Relaxed structures: In2GaAlO6

In In2GaAlO6, one Ga atom in 4 was replaced by Cd or Hg. All runs used one cell of 40 atoms, in which the atoms and the lattice relaxed.

Cd substituting for Ga in In2GaAlO6 (R3), 1 in 4, spin-polarized, relaxed in PBEsol (VASP):
{"group": "R3", "cell": {"a": 10.506, "c": 13.788}, "sites": [["Al", "3a", 0, 0, 0.6492], ["Al", "9b", 0.0012, 0.499, 0.6483], ["Cd", "3a", 0, 0, 0.1414], ["Ga", "9b", 0.1661, 0.334, 0.4783], ["In", "3a", 0, 0, 0.3619], ["In", "3a", 0, 0, 0.8656], ["In", "9b", 0.0045, 0.5028, 0.362], ["In", "9b", 0.1685, 0.8309, 0.1994], ["O", "9b", 0.027, 0.357, 0.5774], ["O", "9b", 0.0283, 0.6771, 0.0812], ["O", "9b", 0.0295, 0.8601, 0.5807], ["O", "9b", 0.034, 0.1983, 0.0742], ["O", "9b", 0.1448, 0.6712, 0.5827], ["O", "9b", 0.1473, 0.4726, 0.0776], ["O", "9b", 0.1553, 0.0226, 0.7437], ["O", "9b", 0.1701, 0.1503, 0.2551]]}

Hg substituting for Ga in In2GaAlO6 (R3), 1 in 4, spin-polarized, relaxed in PBEsol (VASP):
{"group": "R3", "cell": {"a": 10.529, "c": 13.8}, "sites": [["Al", "3a", 0, 0, 0.6494], ["Al", "9b", 0.0008, 0.4982, 0.6479], ["Ga", "9b", 0.1656, 0.3338, 0.4777], ["Hg", "3a", 0, 0, 0.1379], ["In", "3a", 0, 0, 0.3614], ["In", "3a", 0, 0, 0.8657], ["In", "9b", 0.006, 0.5046, 0.3615], ["In", "9b", 0.1696, 0.8303, 0.1994], ["O", "9b", 0.0272, 0.3566, 0.5773], ["O", "9b", 0.0283, 0.6772, 0.0818], ["O", "9b", 0.0297, 0.8607, 0.5808], ["O", "9b", 0.0331, 0.2024, 0.0748], ["O", "9b", 0.1452, 0.6706, 0.5837], ["O", "9b", 0.1478, 0.4735, 0.0773], ["O", "9b", 0.1551, 0.0229, 0.7439], ["O", "9b", 0.1708, 0.1525, 0.2558]]}
